Relaxed structures: MgZn3O4

In MgZn3O4, one O atom in 16 (next to 6 Zn) was replaced by N, F or P. All runs used one cell of 32 atoms, in which the atoms and the lattice relaxed.

N substituting for O (next to 6 Zn) in MgZn3O4 (R-3m), 1 in 16, spin-polarized, relaxed in PBE:
{"group": "R3m", "cell": {"a": 6.093, "c": 29.91}, "sites": [["Mg", "3a", 0, 0, 0.5], ["Mg", "9b", 0.1669, 0.3338, 0.8333], ["N", "3a", 0, 0, 0.6251], ["O", "3a", 0, 0, 0.1268], ["O", "3a", 0, 0, 0.3734], ["O", "3a", 0, 0, 0.8744], ["O", "9b", 0.0002, 0.5001, 0.6246], ["O", "9b", 0.0003, 0.5002, 0.1265], ["O", "9b", 0.0018, 0.5009, 0.8727], ["O", "9b", 0.1681, 0.3363, 0.7097], ["Zn", "3a", 0, 0, 0.0003], ["Zn", "3a", 0, 0, 0.2488], ["Zn", "3a", 0, 0, 0.7507], ["Zn", "9b", 0.0005, 0.5002, 0.7508], ["Zn", "9b", 0.0059, 0.5029, 0.2497], ["Zn", "9b", 0.1694, 0.3389, 0.3328]]}

F substituting for O (next to 6 Zn) in MgZn3O4 (R-3m), 1 in 16, relaxed in PBE:
{"group": "R3m", "cell": {"a": 6.146, "c": 30.094}, "sites": [["F", "3a", 0, 0, 0.8764], ["Mg", "3a", 0, 0, 0], ["Mg", "9b", 0.0009, 0.5005, 0.0007], ["O", "3a", 0, 0, 0.1224], ["O", "3a", 0, 0, 0.373], ["O", "3a", 0, 0, 0.6285], ["O", "9b", 0.0023, 0.5012, 0.6262], ["O", "9b", 0.1667, 0.3334, 0.7065], ["O", "9b", 0.1668, 0.3336, 0.2091], ["O", "9b", 0.1681, 0.3362, 0.4589], ["Zn", "3a", 0, 0, 0.2502], ["Zn", "3a", 0, 0, 0.5002], ["Zn", "3a", 0, 0, 0.7494], ["Zn", "9b", 0.0142, 0.5071, 0.2529], ["Zn", "9b", 0.1677, 0.3354, 0.0818], ["Zn", "9b", 0.1737, 0.3474, 0.8307]]}
